Orthorhombic MgSnAs2 from first principles

This crystal was derived from MgGeN2 (Ima2; itself made from SnGeN2 by substitution) by replacing Ge by Sn, then replacing N by As.

How was it computed?
VASP relaxed the cell in PBE, with PBE PAW potentials (Mg, As, Sn_d), a 520 eV cutoff, Gaussian smearing of 0.1 eV. A copy was also relaxed with the machine-learned potential MACE-MPA-0.

Computing times, on virtual CPUs of a shared server
Method | k-points | One run
PBE (VASP) | 8×8×8 | 3.6 min on 4 CPUs
LAK (VASP) | 8×8×8 | 9.1 min on 4 CPUs
MACE-MPA-0 | n/a | under 1 s on 1 CPU
One run is the wall time to compute the 8-atom cell from scratch, at fixed geometry with those k-points, plus any analysis of its bands, orbitals and charges, which differs between methods.

A machine-learned potential finds that this structure, once disturbed, distorts and gains at least 255 meV per atom.

What does the calculation predict?
Method | Formation energy (eV/atom) | Volume per atom (Å³)
PBE | 0.090 | 34.66
MACE-MPA-0 | 0.117 | 35.43

It has no band gap in PBE. Local-orbital PBE+D3 in the program CP2K has no result, as its relaxation didn't settle in 14 steps.

What is known of its stability?
At 0 K, MACE-MPA-0 finds it unstable, with imaginary vibration at the zone centre (down to 86i cm⁻¹). In PBE it is unstable against its elements.

Where are the atoms?
The crystal is orthorhombic (Ima2). Its primitive cell in POSCAR format:
MgSnAs2
1.0
-3.7632 5.1679 3.5643
3.7632 -5.1679 3.5643
3.7632 5.1679 -3.5643
As Mg Sn
4 2 2
Direct
0.0183 0.1422 0.3761
0.7661 0.6422 0.6239
0.4362 0.9362 0.5
0.4362 0.4362 0
0.735 0.4149 0.8201
0.5948 0.9149 0.1799
0.3953 0.5067 0.3886
0.1182 0.0067 0.6114

Mg has 3 As at 2.59 to 2.60 Å; Sn has 4 As at 2.60 to 2.69 Å.